Relaxed structures: Hf3PtS8

One point defect at a time was put into a sheet of Hf3PtS8: S vacancy (site 2 of 4); S vacancy (site 4 of 4); Hf vacancy (site 1 of 2). The perfect cell has 36 atoms. Its lattice was held, and the atoms relaxed.

A sheet of Hf3PtS8, relaxed in r2SCAN:
36
Lattice="12.2627 0 0 0 10.8762 0 0 0 15.9461" pbc="T T F"
S 7.153 0 6.511
S 10.354 1.813 6.468
S 7.153 3.625 6.511
S 10.354 5.438 6.468
S 7.153 7.251 6.511
S 10.354 9.064 6.468
S 0.87 0 6.623
S 3.996 1.813 6.586
S 0.87 3.625 6.623
S 3.996 5.438 6.586
S 0.87 7.251 6.623
S 3.996 9.064 6.586
Hf 9.3 0 7.896
Hf 9.3 3.625 7.896
Hf 9.3 7.251 7.896
Hf 2.963 0 8.05
Pt 0 1.813 7.973
Hf 6.131 1.813 7.973
Hf 2.963 3.625 8.05
Pt 0 5.438 7.973
Hf 6.131 5.438 7.973
Hf 2.963 7.251 8.05
Pt 0 9.064 7.973
Hf 6.131 9.064 7.973
S 11.392 0 9.323
S 11.392 3.625 9.323
S 11.392 7.251 9.323
S 5.11 0 9.435
S 8.266 1.813 9.36
S 5.11 3.625 9.435
S 8.266 5.438 9.36
S 5.11 7.251 9.435
S 8.266 9.064 9.36
S 1.909 1.813 9.479
S 1.909 5.438 9.479
S 1.909 9.064 9.479

A sheet of Hf3PtS8, relaxed in r2SCAN+D3(BJ):
36
Lattice="12.2011 0 0 0 10.8394 0 0 0 15.9461" pbc="T T F"
S 7.115 0 6.505
S 10.303 1.807 6.455
S 7.115 3.613 6.505
S 10.303 5.42 6.455
S 7.115 7.226 6.505
S 10.303 9.033 6.455
S 0.865 0 6.616
S 3.97 1.807 6.586
S 0.865 3.613 6.616
S 3.97 5.42 6.586
S 0.865 7.226 6.616
S 3.97 9.033 6.586
Hf 9.259 0 7.891
Hf 9.259 3.613 7.891
Hf 9.259 7.226 7.891
Pt 0 1.807 7.973
Hf 6.101 1.807 7.973
Pt 0 5.42 7.973
Hf 6.101 5.42 7.973
Pt 0 9.033 7.973
Hf 6.101 9.033 7.973
Hf 2.942 0 8.055
Hf 2.942 3.613 8.055
Hf 2.942 7.226 8.055
S 11.336 0 9.33
S 11.336 3.613 9.33
S 11.336 7.226 9.33
S 5.086 0 9.441
S 8.231 1.807 9.36
S 5.086 3.613 9.441
S 8.231 5.42 9.36
S 5.086 7.226 9.441
S 8.231 9.033 9.36
S 1.898 1.807 9.491
S 1.898 5.42 9.491
S 1.898 9.033 9.491

A neutral S vacancy (site 2 of 4) in a sheet of Hf3PtS8, 36-atom cell, relaxed in r2SCAN:
35
Lattice="12.2627 0 0 0 10.8762 0 0 0 15.9461" pbc="T T F"
S 9.878 5.452 5.919
S 10.466 1.797 6.322
S 10.496 9.06 6.295
S 6.933 7.259 6.4
S 7.127 0.069 6.502
S 7.018 3.55 6.484
S 1.012 0.055 6.668
S 1.051 3.604 6.731
S 0.969 7.238 6.656
S 3.824 5.369 6.804
S 3.844 9.065 6.771
Hf 9.417 3.742 7.548
Hf 9.255 7.168 7.519
Hf 9.415 10.808 7.732
Pt 0.076 5.432 7.887
Pt 0.015 9.059 7.942
Pt 0.002 1.827 7.957
Hf 6.091 5.43 7.977
Hf 6.119 9.059 7.95
Hf 6.475 1.824 8.147
Hf 2.871 7.161 8.292
Hf 2.773 10.614 8.375
Hf 2.72 3.936 8.598
S 8.344 5.447 9.146
S 11.286 7.196 9.092
S 8.329 9.023 9.148
S 11.349 3.697 9.177
S 5.053 0.102 9.347
S 8.51 1.856 9.302
S 11.333 10.874 9.286
S 5.101 3.524 9.385
S 1.863 1.788 9.528
S 5.227 7.278 9.464
S 1.699 8.959 9.712
S 2.407 5.635 10.177

A neutral S vacancy (site 2 of 4) in a sheet of Hf3PtS8, 36-atom cell, relaxed in PBEsol:
35
Lattice="11.9956 0 0 0 10.7612 0 0 0 15.9461" pbc="T T F"
S 9.805 5.377 5.986
S 10.225 1.777 6.29
S 10.268 8.955 6.267
S 6.811 7.157 6.395
S 6.975 0.065 6.493
S 6.914 3.521 6.481
S 0.923 7.198 6.603
S 0.972 0.067 6.658
S 0.979 3.576 6.652
S 3.739 8.952 6.745
S 3.692 5.31 6.792
Hf 9.278 3.675 7.628
Hf 9.096 7.084 7.572
Pt 11.919 5.397 7.743
Hf 9.238 10.682 7.726
Pt 11.986 1.822 7.948
Hf 5.993 8.941 7.938
Pt 0.017 8.989 7.945
Hf 5.939 5.35 7.965
Hf 6.343 1.808 8.134
Hf 2.762 7.079 8.295
Hf 2.735 10.493 8.368
Hf 2.53 3.918 8.595
S 11.077 7.131 9.135
S 11.178 3.69 9.232
S 8.165 5.385 9.179
S 8.167 8.928 9.17
S 11.105 0.017 9.315
S 8.354 1.83 9.326
S 4.922 3.465 9.343
S 4.968 0.082 9.368
S 1.819 1.751 9.542
S 5.103 7.186 9.46
S 1.655 8.88 9.736
S 2.37 5.604 10.214

A neutral S vacancy (site 2 of 4) in a sheet of Hf3PtS8, 36-atom cell, relaxed in r2SCAN+D3(BJ):
35
Lattice="12.2011 0 0 0 10.8394 0 0 0 15.9461" pbc="T T F"
S 9.847 5.43 5.924
S 10.412 1.79 6.313
S 10.443 9.03 6.285
S 6.902 7.232 6.397
S 7.088 0.069 6.498
S 6.983 3.537 6.482
S 0.961 7.216 6.641
S 1.008 0.059 6.661
S 1.045 3.588 6.72
S 3.801 5.348 6.801
S 3.822 9.037 6.765
Hf 9.217 7.144 7.523
Hf 9.377 3.725 7.555
Hf 9.371 10.771 7.73
Pt 0.064 5.415 7.871
Pt 0.016 9.031 7.94
Hf 6.089 9.026 7.949
Pt 0 1.821 7.957
Hf 6.059 5.411 7.978
Hf 6.439 1.818 8.147
Hf 2.846 7.137 8.288
Hf 2.762 10.584 8.375
Hf 2.696 3.923 8.6
S 11.235 7.173 9.099
S 11.298 3.688 9.186
S 8.305 5.429 9.152
S 8.292 8.992 9.152
S 8.47 1.849 9.306
S 11.276 10.836 9.293
S 5.031 0.097 9.359
S 5.071 3.512 9.392
S 1.849 1.781 9.54
S 5.197 7.253 9.466
S 1.691 8.932 9.715
S 2.39 5.618 10.181

A neutral S vacancy (site 4 of 4) in a sheet of Hf3PtS8, 36-atom cell, relaxed in r2SCAN:
35
Lattice="12.2627 0 0 0 10.8762 0 0 0 15.9461" pbc="T T F"
S 7.2 7.251 6.422
S 7.274 0.023 6.485
S 7.274 3.603 6.485
S 10.36 5.346 6.461
S 10.36 9.155 6.461
S 3.969 1.813 6.607
S 3.929 5.393 6.553
S 0.829 7.251 6.606
S 3.929 9.109 6.553
S 0.8 0.072 6.691
S 0.8 3.554 6.691
Hf 6.054 5.435 7.808
Hf 9.361 7.251 7.79
Hf 6.054 9.067 7.808
Hf 6.132 1.813 7.91
Pt 12.111 1.813 8.004
Pt 12.245 5.425 7.991
Hf 2.916 7.251 7.996
Pt 12.245 9.077 7.991
Hf 9.273 3.764 8.071
Hf 9.273 10.738 8.071
Hf 2.901 0.08 8.165
Hf 2.901 3.546 8.165
S 8.31 1.813 9.32
S 8.257 5.512 9.348
S 5.144 7.251 9.316
S 11.359 7.251 9.322
S 8.257 8.989 9.348
S 11.389 0.015 9.364
S 11.389 3.61 9.364
S 5.204 3.663 9.365
S 5.204 10.839 9.365
S 1.898 5.464 9.486
S 1.898 9.038 9.486
S 2.274 1.813 9.739

A neutral S vacancy (site 4 of 4) in a sheet of Hf3PtS8, 36-atom cell, relaxed in PBEsol:
35
Lattice="11.9956 0 0 0 10.7612 0 0 0 15.9461" pbc="T T F"
S 10.148 5.286 6.41
S 7.041 7.174 6.405
S 10.148 9.062 6.41
S 7.119 0.028 6.467
S 7.119 3.559 6.467
S 3.849 1.794 6.604
S 3.81 5.335 6.553
S 0.789 7.174 6.592
S 3.81 9.014 6.553
S 0.749 0.072 6.672
S 0.749 3.515 6.672
Hf 5.926 5.372 7.806
Hf 9.188 7.174 7.766
Hf 5.926 8.976 7.806
Hf 5.998 1.794 7.911
Hf 9.117 3.705 8.033
Pt 11.974 5.372 7.998
Hf 2.828 7.174 8.017
Pt 11.974 8.977 7.998
Hf 9.117 10.643 8.033
Pt 11.921 1.794 8.075
Hf 2.798 0.072 8.159
Hf 2.798 3.515 8.159
S 8.144 1.794 9.319
S 8.108 5.445 9.326
S 5.048 7.174 9.327
S 11.125 7.174 9.349
S 8.108 8.903 9.326
S 11.169 0.002 9.417
S 5.081 3.622 9.373
S 11.169 3.585 9.417
S 5.081 10.727 9.373
S 1.853 5.408 9.533
S 1.853 8.94 9.533
S 2.16 1.794 9.746

A neutral S vacancy (site 4 of 4) in a sheet of Hf3PtS8, 36-atom cell, relaxed in r2SCAN+D3(BJ):
35
Lattice="12.2011 0 0 0 10.8394 0 0 0 15.9461" pbc="T T F"
S 10.311 5.329 6.449
S 7.166 7.226 6.414
S 10.311 9.123 6.449
S 7.242 0.026 6.477
S 7.242 3.587 6.477
S 3.943 1.807 6.602
S 3.905 5.374 6.55
S 0.822 7.226 6.606
S 3.905 9.079 6.55
S 0.782 0.075 6.689
S 0.782 3.538 6.689
Hf 6.032 5.414 7.806
Hf 9.32 7.226 7.79
Hf 6.032 9.038 7.806
Hf 6.104 1.807 7.907
Pt 12.032 1.807 8.014
Pt 12.181 5.407 7.996
Hf 2.903 7.226 8
Pt 12.181 9.046 7.996
Hf 9.245 3.739 8.059
Hf 9.245 10.714 8.059
Hf 2.882 0.076 8.162
Hf 2.882 3.537 8.162
S 8.267 1.807 9.323
S 8.224 5.486 9.341
S 5.125 7.226 9.318
S 11.303 7.226 9.334
S 8.224 8.967 9.341
S 11.334 0.01 9.388
S 11.334 3.604 9.388
S 5.176 3.65 9.367
S 5.176 10.802 9.367
S 1.89 5.446 9.497
S 1.89 9.007 9.497
S 2.24 1.807 9.733

A neutral Hf vacancy (site 1 of 2) in a sheet of Hf3PtS8, 36-atom cell, spin-polarized, relaxed in r2SCAN:
35
Lattice="12.2627 0 0 0 10.8762 0 0 0 15.9461" pbc="T T F"
S 10.386 1.813 6.43
S 10.364 5.454 6.449
S 10.364 9.047 6.449
S 7.154 7.251 6.493
S 0.875 0.006 6.622
S 7.157 0.012 6.576
S 0.875 3.62 6.622
S 7.157 3.613 6.576
S 3.983 5.442 6.586
S 0.875 7.251 6.634
S 3.983 9.059 6.586
S 4.045 1.813 6.742
Hf 9.3 0.009 7.861
Hf 9.3 3.616 7.861
Hf 9.278 7.251 7.895
Pt 0 1.813 7.973
Pt 0 5.434 7.973
Hf 6.131 5.406 7.973
Pt 0 9.067 7.973
Hf 6.131 9.095 7.973
Hf 2.963 0.009 8.085
Hf 2.963 3.616 8.085
Hf 2.985 7.251 8.052
S 8.218 1.813 9.204
S 11.388 0.006 9.324
S 11.388 3.62 9.324
S 11.388 7.251 9.312
S 5.106 0.012 9.37
S 5.106 3.613 9.37
S 8.28 5.442 9.36
S 8.28 9.059 9.36
S 1.877 1.813 9.516
S 1.898 5.454 9.498
S 5.109 7.251 9.453
S 1.898 9.047 9.498

A neutral Hf vacancy (site 1 of 2) in a sheet of Hf3PtS8, 36-atom cell, spin-polarized, relaxed in PBEsol (doubtful):
35
Lattice="11.9956 0 0 0 10.7612 0 0 0 15.9461" pbc="T T F"
S 3.985 1.794 6.508
S 10.059 1.794 6.538
S 7.096 3.816 6.482
S 10.056 5.343 6.531
S 3.936 5.433 6.476
S 0.741 7.174 6.514
S 7.112 7.174 6.492
S 3.936 8.915 6.476
S 10.056 9.005 6.531
S 7.096 10.532 6.482
S 0.795 3.61 6.607
S 0.795 10.738 6.607
Hf 3.019 0.061 7.891
Hf 3.019 3.526 7.891
Hf 2.79 7.174 7.921
Pt 0 1.794 7.973
Pt 0 5.401 7.973
Hf 5.998 5.407 7.973
Hf 9.205 7.174 8.025
Pt 0 8.948 7.973
Hf 5.998 8.941 7.973
Hf 8.976 0.061 8.055
Hf 8.976 3.526 8.055
S 11.2 3.61 9.339
S 11.2 10.738 9.339
S 1.937 1.794 9.408
S 8.01 1.794 9.438
S 1.939 5.343 9.415
S 11.255 7.174 9.432
S 1.939 9.005 9.415
S 4.899 3.816 9.465
S 8.06 5.433 9.47
S 4.884 7.174 9.454
S 8.06 8.915 9.47
S 4.899 10.532 9.465

A neutral Hf vacancy (site 1 of 2) in a sheet of Hf3PtS8, 36-atom cell, spin-polarized, relaxed in r2SCAN+D3(BJ):
35
Lattice="12.2011 0 0 0 10.8394 0 0 0 15.9461" pbc="T T F"
S 10.336 1.807 6.417
S 10.315 5.435 6.436
S 10.315 9.018 6.436
S 7.116 7.226 6.487
S 0.872 0.006 6.616
S 7.115 0.018 6.573
S 0.872 3.607 6.616
S 7.115 3.595 6.573
S 3.957 5.424 6.588
S 0.871 7.226 6.628
S 3.957 9.029 6.588
S 4.03 1.807 6.748
Hf 9.256 0.01 7.854
Hf 9.256 3.603 7.854
Hf 9.237 7.226 7.886
Pt 0 1.807 7.973
Pt 0 5.416 7.973
Hf 6.101 5.387 7.973
Pt 0 9.037 7.973
Hf 6.101 9.066 7.973
Hf 2.945 0.01 8.092
Hf 2.945 3.603 8.092
Hf 2.964 7.226 8.06
S 8.172 1.807 9.198
S 11.329 0.006 9.33
S 11.329 3.607 9.33
S 11.33 7.226 9.318
S 5.086 0.018 9.374
S 5.086 3.595 9.374
S 8.245 5.424 9.358
S 8.245 9.029 9.358
S 1.865 1.807 9.529
S 1.886 5.435 9.51
S 5.085 7.226 9.459
S 1.886 9.018 9.51
